Relaxed structures: Hg2SSe

Films of Hg2SSe with (11-20) faces were cut to different thicknesses. Each has the bulk's composition, and bare surfaces. The in-plane lattice was held at the bulk's, and all atoms relaxed.

The (11-20) surface of Hg2SSe (P3m1), 4.3 Å film, relaxed in PBEsol (Quantum ESPRESSO):
8
Lattice="6.9535 0 0 0 7.3568 0 0 0 15.1259" pbc="T T F"
Se 1.003 3.866 6.207
S 4.489 5.954 6.419
Hg 3.344 3.847 7.262
Hg 6.782 5.952 7.33
Hg 6.782 2.274 7.795
Hg 3.344 0.168 7.864
S 4.489 2.276 8.707
Se 1.003 0.187 8.919

The (11-20) surface of Hg2SSe (P3m1), 6.4 Å film, relaxed in PBEsol (Quantum ESPRESSO):
12
Lattice="6.9535 0 0 0 7.3568 0 0 0 17.2517" pbc="T T F"
Se 0.937 3.408 6.303
S 4.434 6.309 6.462
Hg 3.267 4.221 6.924
Hg 6.733 5.602 6.911
Hg 3.711 0.132 8.626
Hg 0.048 2.429 8.626
S 4.414 2.588 8.626
Se 0.984 7.268 8.626
Hg 3.267 4.221 10.328
Hg 6.733 5.602 10.34
S 4.434 6.309 10.79
Se 0.937 3.408 10.949

The (11-20) surface of Hg2SSe (P3m1), 8.5 Å film, relaxed in PBEsol (Quantum ESPRESSO):
16
Lattice="6.9535 0 0 0 7.3568 0 0 0 19.3776" pbc="T T F"
Se 0.96 3.673 6.194
S 4.434 6.085 6.454
Hg 3.31 3.988 7.199
Hg 6.782 5.788 7.183
Hg 6.869 2.381 8.172
Hg 3.526 0.125 8.269
S 4.412 2.442 8.789
Se 0.941 0.04 8.858
Se 0.941 3.719 10.519
S 4.412 6.12 10.589
Hg 3.526 3.804 11.108
Hg 6.869 6.06 11.205
Hg 3.31 0.309 12.178
Hg 6.782 2.109 12.194
S 4.434 2.407 12.924
Se 0.96 7.352 13.184
